Relaxed structures: Ba2Mg2SeS3

In Ba2Mg2SeS3, a fraction x of the Ba atoms was replaced by Sr. Every composition used one cell of 8 atoms with 2 of these sites, and the atoms and the lattice relaxed.

Ba2Mg2SeS3 (Pmm2), relaxed in LDA (GPAW):
{"group": "Pmm2", "cell": {"a": 4.181, "b": 5.007, "c": 9.464}, "sites": [["Ba", "1a", 0, 0, 0.1799], ["Ba", "1d", 0.5, 0.5, 0.8269], ["Mg", "1a", 0, 0, 0.5809], ["Mg", "1d", 0.5, 0.5, 0.4116], ["S", "1b", 0, 0.5, 0.5601], ["S", "1c", 0.5, 0, 0.4363], ["S", "1d", 0.5, 0.5, 0.1531], ["Se", "1a", 0, 0, 0.8511]]}

Ba2Mg2SeS3 (Pmm2), relaxed in r2SCAN+D3(BJ) (our DFT code):
{"group": "Pmm2", "cell": {"a": 4.252, "b": 5.067, "c": 9.578}, "sites": [["Ba", "1a", 0, 0, 0.1803], ["Ba", "1d", 0.5, 0.5, 0.8267], ["Mg", "1a", 0, 0, 0.5799], ["Mg", "1d", 0.5, 0.5, 0.4126], ["S", "1b", 0, 0.5, 0.5572], ["S", "1c", 0.5, 0, 0.4388], ["S", "1d", 0.5, 0.5, 0.155], ["Se", "1a", 0, 0, 0.8495]]}

Ba2Mg2SeS3 (Pmm2), relaxed in MS1 (VASP):
{"group": "Pmm2", "cell": {"a": 4.299, "b": 5.102, "c": 9.657}, "sites": [["Ba", "1a", 0, 0, 0.18], ["Ba", "1d", 0.5, 0.5, 0.8278], ["Mg", "1a", 0, 0, 0.5793], ["Mg", "1d", 0.5, 0.5, 0.4127], ["S", "1b", 0, 0.5, 0.5556], ["S", "1c", 0.5, 0, 0.4398], ["S", "1d", 0.5, 0.5, 0.1561], ["Se", "1a", 0, 0, 0.8487]]}

Ba2Mg2SeS3 (Pmm2), relaxed in rev-vdW-DF2 (CP2K):
{"group": "Pmm2", "cell": {"a": 4.271, "b": 5.095, "c": 9.619}, "sites": [["Ba", "1a", 0, 0, 0.1801], ["Ba", "1d", 0.5, 0.5, 0.8273], ["Mg", "1a", 0, 0, 0.5787], ["Mg", "1d", 0.5, 0.5, 0.4134], ["S", "1b", 0, 0.5, 0.5577], ["S", "1c", 0.5, 0, 0.4381], ["S", "1d", 0.5, 0.5, 0.1549], ["Se", "1a", 0, 0, 0.8497]]}

Ba2Mg2SeS3 (Pmm2), relaxed in optB88-vdW (SIESTA):
{"group": "Pmm2", "cell": {"a": 4.262, "b": 5.119, "c": 9.703}, "sites": [["Ba", "1a", 0, 0, 0.1784], ["Ba", "1d", 0.5, 0.5, 0.8283], ["Mg", "1a", 0, 0, 0.5811], ["Mg", "1d", 0.5, 0.5, 0.4116], ["S", "1b", 0, 0.5, 0.5613], ["S", "1c", 0.5, 0, 0.4352], ["S", "1d", 0.5, 0.5, 0.1533], ["Se", "1a", 0, 0, 0.8507]]}

BaSrMg2SeS3 (Pmm2), relaxed in PBEsol (our DFT code):
{"group": "Pmm2", "cell": {"a": 4.106, "b": 5.031, "c": 9.481}, "sites": [["Ba", "1d", 0.5, 0.5, 0.8327], ["Mg", "1a", 0, 0, 0.5805], ["Mg", "1d", 0.5, 0.5, 0.411], ["S", "1b", 0, 0.5, 0.5667], ["S", "1c", 0.5, 0, 0.4239], ["S", "1d", 0.5, 0.5, 0.1534], ["Se", "1a", 0, 0, 0.8567], ["Sr", "1a", 0, 0, 0.1752]]}

BaSrMg2SeS3 (Pmm2), relaxed in LDA (GPAW):
{"group": "Pmm2", "cell": {"a": 4.066, "b": 4.984, "c": 9.39}, "sites": [["Ba", "1d", 0.5, 0.5, 0.8319], ["Mg", "1a", 0, 0, 0.5807], ["Mg", "1d", 0.5, 0.5, 0.411], ["S", "1b", 0, 0.5, 0.5661], ["S", "1c", 0.5, 0, 0.4241], ["S", "1d", 0.5, 0.5, 0.1537], ["Se", "1a", 0, 0, 0.8569], ["Sr", "1a", 0, 0, 0.1756]]}

BaSrMg2SeS3 (Pmm2), relaxed in r2SCAN+D3(BJ) (our DFT code):
{"group": "Pmm2", "cell": {"a": 4.136, "b": 5.042, "c": 9.501}, "sites": [["Ba", "1d", 0.5, 0.5, 0.8318], ["Mg", "1a", 0, 0, 0.5797], ["Mg", "1d", 0.5, 0.5, 0.4116], ["S", "1b", 0, 0.5, 0.5634], ["S", "1c", 0.5, 0, 0.4269], ["S", "1d", 0.5, 0.5, 0.1551], ["Se", "1a", 0, 0, 0.8554], ["Sr", "1a", 0, 0, 0.176]]}

BaSrMg2SeS3 (Pmm2), relaxed in MS1 (VASP):
{"group": "Pmm2", "cell": {"a": 4.192, "b": 5.077, "c": 9.578}, "sites": [["Ba", "1d", 0.5, 0.5, 0.8323], ["Mg", "1a", 0, 0, 0.5791], ["Mg", "1d", 0.5, 0.5, 0.4119], ["S", "1b", 0, 0.5, 0.5615], ["S", "1c", 0.5, 0, 0.429], ["S", "1d", 0.5, 0.5, 0.156], ["Se", "1a", 0, 0, 0.8542], ["Sr", "1a", 0, 0, 0.176]]}

BaSrMg2SeS3 (Pmm2), relaxed in optB88-vdW (SIESTA):
{"group": "Pmm2", "cell": {"a": 4.155, "b": 5.093, "c": 9.624}, "sites": [["Ba", "1d", 0.5, 0.5, 0.8333], ["Mg", "1a", 0, 0, 0.5806], ["Mg", "1d", 0.5, 0.5, 0.4107], ["S", "1b", 0, 0.5, 0.5669], ["S", "1c", 0.5, 0, 0.4237], ["S", "1d", 0.5, 0.5, 0.1538], ["Se", "1a", 0, 0, 0.8565], ["Sr", "1a", 0, 0, 0.1745]]}

Sr2Mg2SeS3 (Pmm2), relaxed in PBEsol (our DFT code):
{"group": "Pmm2", "cell": {"a": 4.0, "b": 4.964, "c": 9.437}, "sites": [["Mg", "1a", 0, 0, 0.5813], ["Mg", "1d", 0.5, 0.5, 0.4107], ["S", "1b", 0, 0.5, 0.5765], ["S", "1c", 0.5, 0, 0.4188], ["S", "1d", 0.5, 0.5, 0.1484], ["Se", "1a", 0, 0, 0.8555], ["Sr", "1a", 0, 0, 0.1708], ["Sr", "1d", 0.5, 0.5, 0.8379]]}

Sr2Mg2SeS3 (Pmm2), relaxed in LDA (GPAW):
{"group": "Pmm2", "cell": {"a": 3.949, "b": 4.914, "c": 9.343}, "sites": [["Mg", "1a", 0, 0, 0.5817], ["Mg", "1d", 0.5, 0.5, 0.4106], ["S", "1b", 0, 0.5, 0.577], ["S", "1c", 0.5, 0, 0.4188], ["S", "1d", 0.5, 0.5, 0.1483], ["Se", "1a", 0, 0, 0.8555], ["Sr", "1a", 0, 0, 0.1709], ["Sr", "1d", 0.5, 0.5, 0.8372]]}

Sr2Mg2SeS3 (Pmm2), relaxed in MS1 (VASP):
{"group": "Pmm2", "cell": {"a": 4.087, "b": 5.008, "c": 9.531}, "sites": [["Mg", "1a", 0, 0, 0.5801], ["Mg", "1d", 0.5, 0.5, 0.4116], ["S", "1b", 0, 0.5, 0.5708], ["S", "1c", 0.5, 0, 0.4238], ["S", "1d", 0.5, 0.5, 0.151], ["Se", "1a", 0, 0, 0.8533], ["Sr", "1a", 0, 0, 0.1719], ["Sr", "1d", 0.5, 0.5, 0.8376]]}

Sr2Mg2SeS3 (Pmm2), relaxed in optB88-vdW (SIESTA):
{"group": "Pmm2", "cell": {"a": 4.043, "b": 5.021, "c": 9.573}, "sites": [["Mg", "1a", 0, 0, 0.5816], ["Mg", "1d", 0.5, 0.5, 0.4108], ["S", "1b", 0, 0.5, 0.5772], ["S", "1c", 0.5, 0, 0.4186], ["S", "1d", 0.5, 0.5, 0.1484], ["Se", "1a", 0, 0, 0.8553], ["Sr", "1a", 0, 0, 0.1699], ["Sr", "1d", 0.5, 0.5, 0.8381]]}
